KTl2Bi3S6 (C2/m)

This crystal was derived from TlBiS2 (R-3m) by replacing 33.3% of the Tl by K in an ordered pattern.

Method
We optimised the atoms and lattice with plane-wave r2SCAN in our DFT code, keeping the symmetry. We then ran the hybrid PBE0 (VASP) on the result. For comparison we relaxed it with PBEsol (our DFT code).

Computing times, on virtual CPUs of a shared Intel Xeon (Granite Rapids) server
Method | k-points | One run
r2SCAN (our DFT code) | 4×4×4 | 2.4 min on 1 CPU
r2SCAN (VASP) | 4×4×4 | not given
PBEsol (our DFT code) | 4×4×4 | 2.2 min on 1 CPU
LAK (VASP) | 4×4×4 | not given
PBE0 (VASP) | 2×2×2 | not given
One run is the wall time to compute the 12-atom cell from scratch, at fixed geometry with those k-points, plus any analysis of its bands, orbitals and charges, which differs between methods.

Spin-orbit coupling is left out of the properties listed below, though the crystal holds Bi and Tl. The formation energy's elemental references include the S8 molecule.

Properties
Band gap (eV): r2SCAN gives 1.13, PBE0 gives 2.10, PBEsol gives 0.66
Formation energy (eV/atom): r2SCAN gives −0.658, PBEsol gives −0.572
Volume per atom (Å³): r2SCAN gives 27.30, PBEsol gives 26.29
Bulk modulus (GPa): PBEsol gives 46
Harmonic-mean electron mass (m_e): r2SCAN gives 0.232, PBEsol gives 0.198
Harmonic-mean hole mass (m_e): r2SCAN gives 0.53, PBEsol gives 0.40

In r2SCAN the gap is direct in this ordered cell; the valence edge is mainly S p; the conduction edge is mainly Bi p and S s.

Stability
At 0 K, r2SCAN finds no imaginary vibration at the zone centre.

Structure
The crystal is monoclinic (C2/m). Its primitive cell in fractional coordinates:
a, b, c = 7.14, 7.14, 7.793 Å; α, β, γ = 81.22°, 107.77°, 120°
S 0.2611 0.9984 0.7882
S 0.5985 0.6667 0.7903
S 0.9293 0.3349 0.7882
S 0.4056 0.3349 0.2118
S 0.7374 0.9984 0.2118
S 0.0682 0.6667 0.2097
K 0.8333 0.6667 0.5
Tl 0.1662 0.3324 0.5
Tl 0.5005 0.001 0.5
Bi 0.9996 0.9991 0
Bi 0.3333 0.6667 0
Bi 0.6671 0.3342 0